Relaxed structures: CoSn

In CoSn, every Co atom was replaced by Mn or Ni. Each began in the structure of CoSn, and the atoms and the lattice relaxed within its symmetry.

CoSn (C2/m), relaxed in r2SCAN (our DFT code):
{"group": "C2/m", "cell": {"a": 12.424, "b": 4.07, "c": 5.18, "beta": 100.54}, "sites": [["Co", "2a", 0, 0, 0], ["Co", "2c", 0, 0, 0.5], ["Co", "4i", 0.1966, 0, 0.3303], ["Sn", "4i", 0.0726, 0.5, 0.2874], ["Sn", "4i", 0.1816, 0, 0.8182]]}

CoSn (C2/m), relaxed in PBEsol (our DFT code):
{"group": "C2/m", "cell": {"a": 12.345, "b": 4.055, "c": 5.161, "beta": 100.79}, "sites": [["Co", "2a", 0, 0, 0], ["Co", "2c", 0, 0, 0.5], ["Co", "4i", 0.1987, 0, 0.3323], ["Sn", "4i", 0.0732, 0.5, 0.2886], ["Sn", "4i", 0.1811, 0, 0.8194]]}

CoSn (C2/m), relaxed in SG4 (VASP):
{"group": "C2/m", "cell": {"a": 12.314, "b": 4.058, "c": 5.163, "beta": 101.05}, "sites": [["Co", "2a", 0, 0, 0], ["Co", "2c", 0, 0, 0.5], ["Co", "4i", 0.2, 0, 0.3338], ["Sn", "4i", 0.0737, 0.5, 0.2898], ["Sn", "4i", 0.1811, 0, 0.8207]]}

CoSn (C2/m), relaxed in HSE06 (our DFT code):
{"group": "C2/m", "cell": {"a": 12.45, "b": 4.008, "c": 5.171, "beta": 99.59}, "sites": [["Co", "2a", 0, 0, 0], ["Co", "2c", 0, 0, 0.5], ["Co", "4i", 0.1945, 0, 0.329], ["Sn", "4i", 0.0734, 0.5, 0.2844], ["Sn", "4i", 0.1799, 0, 0.8151]]}

MnSn (C2/m), spin-polarized, relaxed in r2SCAN (our DFT code):
{"group": "C2/m", "cell": {"a": 13.187, "b": 4.477, "c": 5.579, "beta": 104.69}, "sites": [["Mn", "2a", 0, 0, 0], ["Mn", "2c", 0, 0, 0.5], ["Mn", "4i", 0.2056, 0, 0.3537], ["Sn", "4i", 0.0728, 0.5, 0.2996], ["Sn", "4i", 0.1863, 0, 0.8453]]}

MnSn (C2/m), spin-polarized, relaxed in PBEsol (our DFT code):
{"group": "C2/m", "cell": {"a": 12.55, "b": 4.307, "c": 5.297, "beta": 103.34}, "sites": [["Mn", "2a", 0, 0, 0], ["Mn", "2c", 0, 0, 0.5], ["Mn", "4i", 0.199, 0, 0.3517], ["Sn", "4i", 0.0713, 0.5, 0.2943], ["Sn", "4i", 0.1848, 0, 0.8381]]}

MnSn (C2/m), spin-polarized, relaxed in HSE06 (our DFT code):
{"group": "C2/m", "cell": {"a": 13.535, "b": 4.643, "c": 5.835, "beta": 106.18}, "sites": [["Mn", "2a", 0, 0, 0], ["Mn", "2c", 0, 0, 0.5], ["Mn", "4i", 0.2061, 0, 0.3585], ["Sn", "4i", 0.0706, 0.5, 0.3077], ["Sn", "4i", 0.1912, 0, 0.859]]}

NiSn (C2/m), relaxed in SG4 (VASP):
{"group": "C2/m", "cell": {"a": 12.565, "b": 4.079, "c": 5.155, "beta": 102.22}, "sites": [["Ni", "2a", 0, 0, 0], ["Ni", "2c", 0, 0, 0.5], ["Ni", "4i", 0.2107, 0, 0.341], ["Sn", "4i", 0.077, 0.5, 0.2972], ["Sn", "4i", 0.1802, 0, 0.8251]]}
